Relaxed structures: CdCl2

The crystal structure of CdCl2 was changed from R-3m to fluorite, P-4m2 or octahedral (1T). The composition was held, and the atoms and the lattice relaxed within each structure's symmetry.

CdCl2 (P-4m2), relaxed in PBE+D3(BJ) (VASP):
{"group": "P-4m2", "cell": {"a": 4.048, "c": 5.2}, "sites": [["Cd", "1c", 0.5, 0.5, 0.5], ["Cl", "2g", 0, 0.5, 0.2193]]}

CdCl2 (P-3m1), relaxed in PBE+D3(BJ) (VASP):
{"group": "P-3m1", "cell": {"a": 3.856, "c": 5.802}, "sites": [["Cd", "1a", 0, 0, 0], ["Cl", "2d", "1/3", "2/3", 0.2493]]}
